Relaxed structures: Cs2SnI6

In Cs2SnI6, one I atom in 24 was replaced by S, Cl or Te. All runs used one cell of 36 atoms, in which the atoms and the lattice relaxed.

S substituting for I in Cs2SnI6 (Fm-3m), 1 in 24, spin-polarized, relaxed in PBE:
{"group": "P4mm", "cell": {"a": 12.056, "c": 11.882}, "sites": [["Cs", "4d", 0.2489, 0.2489, 0.7523], ["Cs", "4d", 0.2531, 0.2531, 0.2484], ["I", "1a", 0, 0, 0.2452], ["I", "1a", 0, 0, 0.7558], ["I", "1b", 0.5, 0.5, 0.7638], ["I", "2c", 0, 0.5, 0.2556], ["I", "2c", 0, 0.5, 0.7441], ["I", "4e", 0, 0.2413, 0.0003], ["I", "4e", 0, 0.259, 0.5], ["I", "4f", 0.2425, 0.5, 0.4991], ["I", "4f", 0.2556, 0.5, 0.0038], ["S", "1b", 0.5, 0.5, 0.2127], ["Sn", "1a", 0, 0, 0.001], ["Sn", "1b", 0.5, 0.5, 0.0082], ["Sn", "2c", 0, 0.5, 0.4993]]}

Cl substituting for I in Cs2SnI6 (Fm-3m), 1 in 24, relaxed in PBE:
{"group": "P4mm", "cell": {"a": 12.016, "c": 11.998}, "sites": [["Cl", "1b", 0.5, 0.5, 0.2144], ["Cs", "4d", 0.2502, 0.2502, 0.7509], ["Cs", "4d", 0.2531, 0.2531, 0.2502], ["I", "1a", 0, 0, 0.2424], ["I", "1a", 0, 0, 0.7577], ["I", "1b", 0.5, 0.5, 0.7618], ["I", "2c", 0, 0.5, 0.257], ["I", "2c", 0, 0.5, 0.7417], ["I", "4e", 0, 0.2422, 0.9999], ["I", "4e", 0, 0.2581, 0.4996], ["I", "4f", 0.2428, 0.5, 0.4989], ["I", "4f", 0.2586, 0.5, 0.0058], ["Sn", "1a", 0, 0, 0.0004], ["Sn", "1b", 0.5, 0.5, 0.0058], ["Sn", "2c", 0, 0.5, 0.4992]]}

Te substituting for I in Cs2SnI6 (Fm-3m), 1 in 24, spin-polarized, relaxed in PBE:
{"group": "P4mm", "cell": {"a": 12.142, "c": 11.682}, "sites": [["Cs", "4d", 0.2424, 0.2424, 0.2487], ["Cs", "4d", 0.2507, 0.2507, 0.7508], ["I", "1a", 0, 0, 0.2449], ["I", "1a", 0, 0, 0.7465], ["I", "1b", 0.5, 0.5, 0.7651], ["I", "2c", 0, 0.5, 0.2485], ["I", "2c", 0, 0.5, 0.7455], ["I", "4e", 0, 0.2406, 0.9957], ["I", "4e", 0, 0.2592, 0.4991], ["I", "4f", 0.2427, 0.5, 0.4924], ["I", "4f", 0.2571, 0.5, 0.0126], ["Sn", "1a", 0, 0, 0.9947], ["Sn", "1b", 0.5, 0.5, 0.0138], ["Sn", "2c", 0, 0.5, 0.496], ["Te", "1b", 0.5, 0.5, 0.2581]]}
